Relaxed structures: AlB3N4

Hydrostatic pressure was applied to AlB3N4. The atoms and the lattice relaxed at each pressure.

AlB3N4 (Imm2), at 1.5 GPa, relaxed in r2SCAN+D3(BJ) (VASP):
{"group": "Imm2", "cell": {"a": 2.628, "b": 12.347, "c": 4.688}, "sites": [["Al", "2a", 0, 0, 0.0196], ["B", "2b", 0, 0.5, 0.0157], ["B", "4d", 0, 0.2493, 0.3196], ["N", "2a", 0, 0, 0.3797], ["N", "2b", 0, 0.5, 0.306], ["N", "4d", 0, 0.252, 0.6532]]}

AlB3N4 (Imm2), at 3 GPa, relaxed in r2SCAN+D3(BJ) (VASP):
{"group": "Imm2", "cell": {"a": 2.624, "b": 12.009, "c": 4.684}, "sites": [["Al", "2a", 0, 0, 0.9802], ["B", "2b", 0, 0.5, 0.9844], ["B", "4d", 0, 0.2492, 0.6804], ["N", "2a", 0, 0, 0.6202], ["N", "2b", 0, 0.5, 0.6941], ["N", "4d", 0, 0.2524, 0.3468]]}

AlB3N4 (Imm2), at 3 GPa, relaxed in PBE+D3(BJ) (Quantum ESPRESSO):
{"group": "Imm2", "cell": {"a": 2.63, "b": 11.873, "c": 4.702}, "sites": [["Al", "2a", 0, 0, 0.0214], ["B", "2b", 0, 0.5, 0.016], ["B", "4d", 0, 0.2492, 0.3187], ["N", "2a", 0, 0, 0.3819], ["N", "2b", 0, 0.5, 0.3057], ["N", "4d", 0, 0.2525, 0.6522]]}

AlB3N4 (Imm2), at 4.5 GPa, relaxed in r2SCAN+D3(BJ) (VASP):
{"group": "Imm2", "cell": {"a": 2.62, "b": 11.743, "c": 4.68}, "sites": [["Al", "2a", 0, 0, 0.9799], ["B", "2b", 0, 0.5, 0.9843], ["B", "4d", 0, 0.2491, 0.6805], ["N", "2a", 0, 0, 0.62], ["N", "2b", 0, 0.5, 0.6942], ["N", "4d", 0, 0.2527, 0.347]]}

AlB3N4 (Imm2), at 4.5 GPa, relaxed in PBE+D3(BJ) (Quantum ESPRESSO):
{"group": "Imm2", "cell": {"a": 2.626, "b": 11.59, "c": 4.699}, "sites": [["Al", "2a", 0, 0, 0.0216], ["B", "2b", 0, 0.5, 0.016], ["B", "4d", 0, 0.2491, 0.3187], ["N", "2a", 0, 0, 0.382], ["N", "2b", 0, 0.5, 0.3056], ["N", "4d", 0, 0.2528, 0.6521]]}

AlB3N4 (Imm2), at 6 GPa, relaxed in r2SCAN+D3(BJ) (VASP):
{"group": "Imm2", "cell": {"a": 2.616, "b": 11.519, "c": 4.676}, "sites": [["Al", "2a", 0, 0, 0.0203], ["B", "2b", 0, 0.5, 0.0157], ["B", "4d", 0, 0.249, 0.3195], ["N", "2a", 0, 0, 0.3801], ["N", "2b", 0, 0.5, 0.3058], ["N", "4d", 0, 0.253, 0.6529]]}

AlB3N4 (Imm2), at 6 GPa, relaxed in PBE+D3(BJ) (Quantum ESPRESSO):
{"group": "Imm2", "cell": {"a": 2.622, "b": 11.361, "c": 4.695}, "sites": [["Al", "2a", 0, 0, 0.0219], ["B", "2b", 0, 0.5, 0.0162], ["B", "4d", 0, 0.249, 0.3185], ["N", "2a", 0, 0, 0.3823], ["N", "2b", 0, 0.5, 0.3056], ["N", "4d", 0, 0.2532, 0.6518]]}
